Relaxed structures: RhAl

The amount of Ru in RhAl was varied, by putting it in place of one Al atom in cells of 64, 32 and 16 atoms. In each cell the atoms and the lattice relaxed.

RhAl (Pm-3m), relaxed in PBEsol:
{"group": "Pm-3m", "cell": {"a": 2.972}, "sites": [["Al", "1b", 0.5, 0.5, 0.5], ["Rh", "1a", 0, 0, 0]]}

Ru substituting for Al in RhAl (Pm-3m), 3.12% Ru, relaxed in PBEsol:
{"group": "Im-3m", "cell": {"a": 11.901}, "sites": [["Al", "6b", 0, 0, 0.5], ["Al", "8c", 0.25, 0.25, 0.25], ["Al", "12d", 0, 0.25, 0.5], ["Al", "12e", 0, 0, 0.2445], ["Al", "24h", 0, 0.2507, 0.2507], ["Rh", "16f", 0.1279, 0.1279, 0.1279], ["Rh", "48k", 0.1244, 0.3754, 0.3754], ["Ru", "2a", 0, 0, 0]]}

Ru substituting for Al in RhAl (Pm-3m), 3.12% Ru, relaxed in r2SCAN:
{"group": "Im-3m", "cell": {"a": 11.924}, "sites": [["Al", "6b", 0, 0, 0.5], ["Al", "8c", 0.25, 0.25, 0.25], ["Al", "12d", 0, 0.25, 0.5], ["Al", "12e", 0, 0, 0.2446], ["Al", "24h", 0, 0.2507, 0.2507], ["Rh", "16f", 0.1281, 0.1281, 0.1281], ["Rh", "48k", 0.1244, 0.3754, 0.3754], ["Ru", "2a", 0, 0, 0]]}

Ru substituting for Al in RhAl (Pm-3m), 3.12% Ru, relaxed in HSE06:
{"group": "Im-3m", "cell": {"a": 11.887}, "sites": [["Al", "6b", 0, 0, 0.5], ["Al", "8c", 0.25, 0.25, 0.25], ["Al", "12d", 0, 0.25, 0.5], ["Al", "12e", 0, 0, 0.2436], ["Al", "24h", 0, 0.2506, 0.2506], ["Rh", "16f", 0.1283, 0.1283, 0.1283], ["Rh", "48k", 0.1242, 0.3753, 0.3753], ["Ru", "2a", 0, 0, 0]]}

Ru substituting for Al in RhAl (Pm-3m), 6.25% Ru, spin-polarized, relaxed in PBEsol:
{"group": "Fm-3m", "cell": {"a": 11.919}, "sites": [["Al", "4a", 0, 0, 0], ["Al", "8c", 0.25, 0.25, 0.25], ["Al", "24d", 0, 0.25, 0.25], ["Al", "24e", 0, 0, 0.2535], ["Rh", "32f", 0.1244, 0.1244, 0.1244], ["Rh", "32f", 0.1273, 0.1273, 0.3727], ["Ru", "4b", 0, 0, 0.5]]}

Ru substituting for Al in RhAl (Pm-3m), 6.25% Ru, spin-polarized, relaxed in r2SCAN (doubtful):
{"group": "Fm-3m", "cell": {"a": 11.956}, "sites": [["Al", "4a", 0, 0, 0], ["Al", "8c", 0.25, 0.25, 0.25], ["Al", "24d", 0, 0.25, 0.25], ["Al", "24e", 0, 0, 0.2506], ["Rh", "32f", 0.1246, 0.1246, 0.1246], ["Rh", "32f", 0.1271, 0.1271, 0.3729], ["Ru", "4b", 0, 0, 0.5]]}

Ru substituting for Al in RhAl (Pm-3m), 6.25% Ru, spin-polarized, relaxed in HSE06 (doubtful):
{"group": "Fm-3m", "cell": {"a": 11.911}, "sites": [["Al", "4a", 0, 0, 0], ["Al", "8c", 0.25, 0.25, 0.25], ["Al", "24d", 0, 0.25, 0.25], ["Al", "24e", 0, 0, 0.2557], ["Rh", "32f", 0.1239, 0.1239, 0.1239], ["Rh", "32f", 0.1289, 0.1289, 0.3711], ["Ru", "4b", 0, 0, 0.5]]}

Ru substituting for Al in RhAl (Pm-3m), 12.5% Ru, spin-polarized, relaxed in PBEsol:
{"group": "Pm-3m", "cell": {"a": 5.973}, "sites": [["Al", "1b", 0.5, 0.5, 0.5], ["Al", "3c", 0, 0.5, 0.5], ["Al", "3d", 0, 0, 0.5], ["Rh", "8g", 0.2532, 0.2532, 0.2532], ["Ru", "1a", 0, 0, 0]]}

Ru substituting for Al in RhAl (Pm-3m), 12.5% Ru, spin-polarized, relaxed in r2SCAN (doubtful):
{"group": "Pm-3m", "cell": {"a": 6.001}, "sites": [["Al", "1b", 0.5, 0.5, 0.5], ["Al", "3c", 0, 0.5, 0.5], ["Al", "3d", 0, 0, 0.5], ["Rh", "8g", 0.2535, 0.2535, 0.2535], ["Ru", "1a", 0, 0, 0]]}

Ru substituting for Al in RhAl (Pm-3m), 12.5% Ru, spin-polarized, relaxed in HSE06 (doubtful):
{"group": "Pm-3m", "cell": {"a": 5.984}, "sites": [["Al", "1b", 0.5, 0.5, 0.5], ["Al", "3c", 0, 0.5, 0.5], ["Al", "3d", 0, 0, 0.5], ["Rh", "8g", 0.2538, 0.2538, 0.2538], ["Ru", "1a", 0, 0, 0]]}
